Relaxed structures: SnPtSSe3

In SnPtSSe3, a fraction x of the Sn atoms was replaced by Ti. Every composition used one cell of 12 atoms with 2 of these sites, and the atoms and the lattice relaxed.

SnPtSSe3 (C2/m), relaxed in rev-vdW-DF2 (Quantum ESPRESSO):
{"group": "C2/m", "cell": {"a": 23.266, "b": 3.766, "c": 6.515, "beta": 105.7}, "sites": [["Pt", "4i", 0.1218, 0, 0.1235], ["S", "4i", 0.0654, 0.5, 0.9297], ["Se", "4i", 0.052, 0, 0.3679], ["Se", "4i", 0.1833, 0.5, 0.3358], ["Se", "4i", 0.1888, 0, 0.8763], ["Sn", "4i", 0.1189, 0.5, 0.6281]]}

SnPtSSe3 (C2/m), relaxed in LDA (SIESTA):
{"group": "C2/m", "cell": {"a": 21.994, "b": 3.734, "c": 6.475, "beta": 106.61}, "sites": [["Pt", "4i", 0.1211, 0, 0.1168], ["S", "4i", 0.0625, 0.5, 0.9238], ["Se", "4i", 0.0477, 0, 0.357], ["Se", "4i", 0.1864, 0.5, 0.3355], ["Se", "4i", 0.1915, 0, 0.8747], ["Sn", "4i", 0.118, 0.5, 0.6219]]}

TiSnPt2S2Se6 (Cm), relaxed in LDA (SIESTA):
{"group": "Cm", "cell": {"a": 23.06, "b": 3.632, "c": 6.174, "beta": 104.86}, "sites": [["Pt", "2a", 0.1207, 0, 0.1159], ["Pt", "2a", 0.3809, 0.5, 0.9091], ["S", "2a", 0.0631, 0.5, 0.9227], ["S", "2a", 0.4432, 0, 0.1004], ["Se", "2a", 0.0491, 0, 0.3671], ["Se", "2a", 0.1849, 0.5, 0.3319], ["Se", "2a", 0.1912, 0, 0.8675], ["Se", "2a", 0.307, 0.5, 0.1591], ["Se", "2a", 0.3225, 0, 0.6672], ["Se", "2a", 0.4396, 0.5, 0.6065], ["Sn", "2a", 0.1189, 0.5, 0.6235], ["Ti", "2a", 0.3787, 0, 0.3292]]}

TiPtSSe3 (C2/m), relaxed in LDA (SIESTA):
{"group": "C2/m", "cell": {"a": 23.425, "b": 3.541, "c": 5.858, "beta": 104.45}, "sites": [["Pt", "4i", 0.1172, 0, 0.1705], ["S", "4i", 0.053, 0.5, 0.2362], ["Se", "4i", 0.0594, 0, 0.7402], ["Se", "4i", 0.1767, 0.5, 0.0375], ["Se", "4i", 0.1951, 0, 0.5663], ["Ti", "4i", 0.1221, 0.5, 0.5847]]}
